Computed properties of TaMoCSe2 (P3m1)

TaMoCSe2 was modelled from TaNbCSe2 (P3m1) by replacing Nb by Mo.

We optimised the atoms and lattice with plane-wave r2SCAN+D3(BJ) in our DFT code, keeping the symmetry. We then ran the hybrid HISS (our DFT code) on the result. For comparison we relaxed it with the hybrid HSE06+D3(BJ) (our DFT code) and rVV10 (our DFT code).

Computing times, on virtual CPUs of a shared AMD EPYC server
Method | k-points | One run
r2SCAN+D3(BJ) (our DFT code) | 12×12×4 | 49 s on 1 CPU
r2SCAN+D3(BJ) (VASP) | 12×12×4 | not given
rVV10 (our DFT code) | 12×12×4 | 34 s on 1 CPU
r2SCAN+rVV10 (VASP) | 12×12×4 | not given
HISS (our DFT code) | 10×10×3 | 69 s on 2 CPUs
HSE06+D3(BJ) (our DFT code) | 10×10×3 | 76 s on 2 CPUs
PBEsol+DMFT (w2dynamics) | 16×16×6 | not given
One run is the wall time to compute the 5-atom cell from scratch, at fixed geometry with those k-points, plus any analysis of its bands, orbitals and charges, which differs between methods. DMFT's k-points and times are for primitive cells, which can have fewer atoms, and one run covers its bands and all the iterations of its loop.

A machine-learned potential finds that this structure, once disturbed, distorts and gains at least 7 meV per atom. The formation energy's elemental references include diamond-cubic C. HSE06+D3(BJ) (our DFT code): In tests on layered crystals, this functional made a layer's own lattice about 1% too small, and put the layers about 3% too close. HSE06+D3(BJ) tends to make a metal's bands too wide and its moments too large, so a GGA is often nearer to measurement. HISS tends to make a metal's bands too wide and its moments too large, so a GGA is often nearer to measurement. HISS is a doubly range-separated hybrid on PBE, with exact exchange only at middle range. The density of states is a broadened average over interpolated bands, and can be 20% or more from the value at the Fermi level itself.

Trigonal, P3m1 (No. 156), with a = 3.289 Å, c = 8.895 Å
C 1c (2/3, 1/3, 0.117)
Se 1a (0, 0, 0.440), 1b (1/3, 2/3, 0.792)
Mo 1b (1/3, 2/3, 0.241)
Ta 1a (0, 0, 0.994)

At 0 K, r2SCAN+D3(BJ) finds no imaginary vibration at the zone centre.

Property | r2SCAN+D3(BJ) | HSE06+D3(BJ) | rVV10 | HISS
Formation energy (eV/atom) | −0.638 | −0.628 | −0.493 | n/a
Volume per atom (Å³) | 16.66 | 15.57 | 17.35 | n/a
Bulk modulus (GPa) | n/a | 97 | 70 | n/a
Density of states at E_F (states/eV per atom) | 0.40 | 0.27 | 0.43 | 0.30
Shear modulus (GPa) | n/a | 68 | 41 | n/a
Highest phonon at Γ (cm⁻¹) | 628 | 680 | 596 | n/a

It has no band gap in r2SCAN+D3(BJ), and the states at the Fermi level are mainly Mo d and Se p. It has none in HISS or HSE06+D3(BJ) either. Dynamical mean-field theory (PBEsol+DMFT in w2dynamics; U = 3.2 eV and J = 0.53 eV on Mo d; a static U of 3 eV on Se p) describes the paramagnet at 600 K. Such results depend on U and J, and some true Mott insulators stay metals. The paramagnet is a Fermi liquid. It has a mass enhancement of 1.1 and no large unscreened d moment.